Relaxed structures: AgCuAl2Se4

In AgCuAl2Se4, every Al atom was replaced by Sc or Ga. Each began in the structure of AgCuAl2Se4, and the atoms and the lattice relaxed within its symmetry.

AgCuAl2Se4 (I-42m), relaxed in BEEF-vdW (VASP):
{"group": "I-42m", "cell": {"a": 5.662, "c": 12.074}, "sites": [["Ag", "2a", 0, 0, 0], ["Al", "4d", 0, 0.5, 0.25], ["Cu", "2b", 0, 0, 0.5], ["Se", "8i", 0.235, 0.235, 0.6334]]}

AgCuAl2Se4 (I-42m), relaxed in AM05+U (VASP):
{"group": "I-42m", "cell": {"a": 5.59, "c": 11.684}, "sites": [["Ag", "2a", 0, 0, 0], ["Al", "4d", 0, 0.5, 0.25], ["Cu", "2b", 0, 0, 0.5], ["Se", "8i", 0.2354, 0.2354, 0.63]]}

AgCuAl2Se4 (I-42m), relaxed in r2SCAN+D3(BJ)-ATM (our DFT code):
{"group": "I-42m", "cell": {"a": 5.575, "c": 11.717}, "sites": [["Ag", "2a", 0, 0, 0], ["Al", "4d", 0, 0.5, 0.25], ["Cu", "2b", 0, 0, 0.5], ["Se", "8i", 0.2345, 0.2345, 0.6318]]}

AgCuAl2Se4 (I-42m), relaxed in HISS+SOC (our DFT code):
{"group": "I-42m", "cell": {"a": 5.569, "c": 11.885}, "sites": [["Ag", "2a", 0, 0, 0], ["Al", "4d", 0, 0.5, 0.25], ["Cu", "2b", 0, 0, 0.5], ["Se", "8i", 0.236, 0.236, 0.634]]}

AgCuAl2Se4 (I-42m), relaxed in vdW-DF-cx (SIESTA):
{"group": "I-42m", "cell": {"a": 5.607, "c": 11.835}, "sites": [["Ag", "2a", 0, 0, 0], ["Al", "4d", 0, 0.5, 0.25], ["Cu", "2b", 0, 0, 0.5], ["Se", "8i", 0.2351, 0.2351, 0.6307]]}

AgCuSc2Se4 (I-42m), relaxed in PBEsol (our DFT code):
{"group": "I-42m", "cell": {"a": 5.957, "c": 11.244}, "sites": [["Ag", "2a", 0, 0, 0], ["Cu", "2b", 0, 0, 0.5], ["Sc", "4d", 0, 0.5, 0.25], ["Se", "8i", 0.2345, 0.2345, 0.621]]}

AgCuSc2Se4 (I-42m), relaxed in AM05+U (VASP):
{"group": "I-42m", "cell": {"a": 5.963, "c": 11.371}, "sites": [["Ag", "2a", 0, 0, 0], ["Cu", "2b", 0, 0, 0.5], ["Sc", "4d", 0, 0.5, 0.25], ["Se", "8i", 0.235, 0.235, 0.6217]]}

AgCuSc2Se4 (I-42m), relaxed in r2SCAN+D3(BJ)-ATM (our DFT code):
{"group": "I-42m", "cell": {"a": 5.994, "c": 11.323}, "sites": [["Ag", "2a", 0, 0, 0], ["Cu", "2b", 0, 0, 0.5], ["Sc", "4d", 0, 0.5, 0.25], ["Se", "8i", 0.2336, 0.2336, 0.6224]]}

AgCuSc2Se4 (I-42m), relaxed in HISS+SOC (our DFT code):
{"group": "I-42m", "cell": {"a": 6.021, "c": 11.491}, "sites": [["Ag", "2a", 0, 0, 0], ["Cu", "2b", 0, 0, 0.5], ["Sc", "4d", 0, 0.5, 0.25], ["Se", "8i", 0.2351, 0.2351, 0.6248]]}

AgCuSc2Se4 (I-42m), relaxed in HSE06 (VASP):
{"group": "I-42m", "cell": {"a": 6.021, "c": 11.535}, "sites": [["Ag", "2a", 0, 0, 0], ["Cu", "2b", 0, 0, 0.5], ["Sc", "4d", 0, 0.5, 0.25], ["Se", "8i", 0.235, 0.235, 0.6245]]}

AgCuSc2Se4 (I-42m), relaxed in vdW-DF-cx (SIESTA):
{"group": "I-42m", "cell": {"a": 6.065, "c": 11.009}, "sites": [["Ag", "2a", 0, 0, 0], ["Cu", "2b", 0, 0, 0.5], ["Sc", "4d", 0, 0.5, 0.25], ["Se", "8i", 0.2351, 0.2351, 0.6228]]}

AgCuGa2Se4 (I-42m), relaxed in r2SCAN (our DFT code):
{"group": "I-42m", "cell": {"a": 5.625, "c": 11.778}, "sites": [["Ag", "2a", 0, 0, 0], ["Cu", "2b", 0, 0, 0.5], ["Ga", "4d", 0, 0.5, 0.25], ["Se", "8i", 0.2345, 0.2345, 0.6292]]}

AgCuGa2Se4 (I-42m), relaxed in PBEsol (our DFT code):
{"group": "I-42m", "cell": {"a": 5.623, "c": 11.573}, "sites": [["Ag", "2a", 0, 0, 0], ["Cu", "2b", 0, 0, 0.5], ["Ga", "4d", 0, 0.5, 0.25], ["Se", "8i", 0.2351, 0.2351, 0.6266]]}

AgCuGa2Se4 (I-42m), relaxed in BEEF-vdW (VASP):
{"group": "I-42m", "cell": {"a": 5.743, "c": 12.025}, "sites": [["Ag", "2a", 0, 0, 0], ["Cu", "2b", 0, 0, 0.5], ["Ga", "4d", 0, 0.5, 0.25], ["Se", "8i", 0.2348, 0.2348, 0.6292]]}

AgCuGa2Se4 (I-42m), relaxed in AM05+U (VASP):
{"group": "I-42m", "cell": {"a": 5.62, "c": 11.68}, "sites": [["Ag", "2a", 0, 0, 0], ["Cu", "2b", 0, 0, 0.5], ["Ga", "4d", 0, 0.5, 0.25], ["Se", "8i", 0.2357, 0.2357, 0.6275]]}

AgCuGa2Se4 (I-42m), relaxed in r2SCAN+D3(BJ)-ATM (our DFT code):
{"group": "I-42m", "cell": {"a": 5.602, "c": 11.733}, "sites": [["Ag", "2a", 0, 0, 0], ["Cu", "2b", 0, 0, 0.5], ["Ga", "4d", 0, 0.5, 0.25], ["Se", "8i", 0.2345, 0.2345, 0.629]]}

AgCuGa2Se4 (I-42m), relaxed in HISS+SOC (our DFT code):
{"group": "I-42m", "cell": {"a": 5.579, "c": 11.922}, "sites": [["Ag", "2a", 0, 0, 0], ["Cu", "2b", 0, 0, 0.5], ["Ga", "4d", 0, 0.5, 0.25], ["Se", "8i", 0.2362, 0.2362, 0.632]]}

AgCuGa2Se4 (I-42m), relaxed in HSE06 (VASP):
{"group": "I-42m", "cell": {"a": 5.616, "c": 11.944}, "sites": [["Ag", "2a", 0, 0, 0], ["Cu", "2b", 0, 0, 0.5], ["Ga", "4d", 0, 0.5, 0.25], ["Se", "8i", 0.236, 0.236, 0.631]]}

AgCuGa2Se4 (I-42m), relaxed in vdW-DF-cx (SIESTA):
{"group": "I-42m", "cell": {"a": 5.668, "c": 11.824}, "sites": [["Ag", "2a", 0, 0, 0], ["Cu", "2b", 0, 0, 0.5], ["Ga", "4d", 0, 0.5, 0.25], ["Se", "8i", 0.2351, 0.2351, 0.6269]]}

AgCuGa2Se4 (I-42m), held on the lattice of AgCuAl2Se4, relaxed in r2SCAN (our DFT code):
{"group": "I-42m", "cell": {"a": 5.596, "c": 11.771}, "sites": [["Ag", "2a", 0, 0, 0], ["Cu", "2b", 0, 0, 0.5], ["Ga", "4d", 0, 0.5, 0.25], ["Se", "8i", 0.2345, 0.2345, 0.6291]]}

AgCuGa2Se4 (I-42m), held on the lattice of AgCuAl2Se4, relaxed in PBEsol (our DFT code):
{"group": "I-42m", "cell": {"a": 5.591, "c": 11.57}, "sites": [["Ag", "2a", 0, 0, 0], ["Cu", "2b", 0, 0, 0.5], ["Ga", "4d", 0, 0.5, 0.25], ["Se", "8i", 0.2351, 0.2351, 0.6266]]}

AgCuGa2Se4 (I-42m), held on the lattice of AgCuAl2Se4, relaxed in AM05+U (VASP):
{"group": "I-42m", "cell": {"a": 5.59, "c": 11.684}, "sites": [["Ag", "2a", 0, 0, 0], ["Cu", "2b", 0, 0, 0.5], ["Ga", "4d", 0, 0.5, 0.25], ["Se", "8i", 0.2356, 0.2356, 0.6275]]}

AgCuGa2Se4 (I-42m), held on the lattice of AgCuAl2Se4, relaxed in r2SCAN+D3(BJ)-ATM (our DFT code):
{"group": "I-42m", "cell": {"a": 5.575, "c": 11.717}, "sites": [["Ag", "2a", 0, 0, 0], ["Cu", "2b", 0, 0, 0.5], ["Ga", "4d", 0, 0.5, 0.25], ["Se", "8i", 0.2345, 0.2345, 0.629]]}

AgCuGa2Se4 (I-42m), held on the lattice of AgCuAl2Se4, relaxed in HISS+SOC (our DFT code):
{"group": "I-42m", "cell": {"a": 5.569, "c": 11.885}, "sites": [["Ag", "2a", 0, 0, 0], ["Cu", "2b", 0, 0, 0.5], ["Ga", "4d", 0, 0.5, 0.25], ["Se", "8i", 0.2361, 0.2361, 0.6319]]}

AgCuGa2Se4 (I-42m), held on the lattice of AgCuAl2Se4, relaxed in HSE06 (VASP):
{"group": "I-42m", "cell": {"a": 5.584, "c": 11.921}, "sites": [["Ag", "2a", 0, 0, 0], ["Cu", "2b", 0, 0, 0.5], ["Ga", "4d", 0, 0.5, 0.25], ["Se", "8i", 0.2359, 0.2359, 0.6308]]}

AgCuGa2Se4 (I-42m), held on the lattice of AgCuAl2Se4, relaxed in vdW-DF-cx (SIESTA):
{"group": "I-42m", "cell": {"a": 5.608, "c": 11.834}, "sites": [["Ag", "2a", 0, 0, 0], ["Cu", "2b", 0, 0, 0.5], ["Ga", "4d", 0, 0.5, 0.25], ["Se", "8i", 0.2351, 0.2351, 0.6271]]}
